LiSe3S5 (P1)

LiSe3S5 was built from LiO8 (C2/m) by replacing O by Se, then replacing 62.5% of the Se by S in an ordered pattern.

Method
Structure relaxed by rVV10 in our DFT code. Relaxed separately: the hybrid HSE06+D3(BJ) (our DFT code) and r2SCAN+D3(BJ) (our DFT code).

Computing times, on virtual CPUs of a shared AMD EPYC server
Method | k-points | One run
rVV10 (our DFT code) | 5×5×6 | 77 s on 1 CPU
r2SCAN+D3(BJ) (our DFT code) | 5×5×6 | 65 s on 1 CPU
HSEsol (our DFT code) | 5×5×6 | 3.5 min on 4 CPUs
HSE06+D3(BJ) (our DFT code) | 5×5×6 | 1.7 min on 4 CPUs
HSE06+D3(BJ) (VASP) | 6×6×6 | not given
One run is the wall time to compute the 9-atom cell from scratch, at fixed geometry with those k-points, plus any analysis of its bands, orbitals and charges, which differs between methods. HSE06+D3(BJ) (VASP) takes its exact exchange from every second k-point along each axis.

The formation energy's elemental references include the S8 molecule. HSE06+D3(BJ) (our DFT code): In tests on layered crystals, this functional made a layer's own lattice about 1% too small, and put the layers about 3% too close. HSE06+D3(BJ) tends to make a metal's bands too wide and its moments too large, so a GGA is often nearer to measurement. The density of states is a broadened average over interpolated bands, and can be 20% or more from the value at the Fermi level itself. The geometry comes from the rVV10 functional, which tends to make lattice constants too large, by up to about 3%. A review of the runs doubts the density of states and volume per atom from BEEF-vdW (VASP), as this method may have relaxed the cell to another structure than the given one.

Structure
Triclinic, P1 (No. 1), with a = 5.325 Å, b = 6.621 Å, c = 6.679 Å, α = 73.7°, β = 72.4°, γ = 71.3°
Li (0.999, 0.969, 0.990)
Se (0.719, 0.232, 0.294), (0.718, 0.691, 0.632), (0.269, 0.305, 0.838)
S (0.294, 0.776, 0.699), (0.296, 0.319, 0.359), (0.702, 0.699, 0.183), (0.696, 0.218, 0.749), (0.307, 0.792, 0.254)

Stability
At 0 K, rVV10 finds no imaginary vibration at the zone centre. Its rVV10 energy of mixing from LiSe8 and LiS8 in the C2/m structure is +13 meV/atom.

Properties
Formation energy (eV/atom): rVV10 gives −0.199, HSE06+D3(BJ) gives −0.115, r2SCAN+D3(BJ) gives −0.169
Volume per atom (Å³): rVV10 gives 23.14, HSE06+D3(BJ) gives 20.90, r2SCAN+D3(BJ) gives 22.83
Bulk modulus (GPa): rVV10 gives 26, r2SCAN+D3(BJ) gives 23
Density of states within 0.4 eV of E_F (states/eV per atom): rVV10 gives 0.28, HSE06+D3(BJ) gives 0.20, r2SCAN+D3(BJ) gives 0.17

It has no band gap in rVV10, and the states at the Fermi level are mainly S p and Se p. It has none in HSEsol or HSE06+D3(BJ) either. BEEF-vdW in the program VASP disagrees on the volume per atom, giving 25.12 Å³.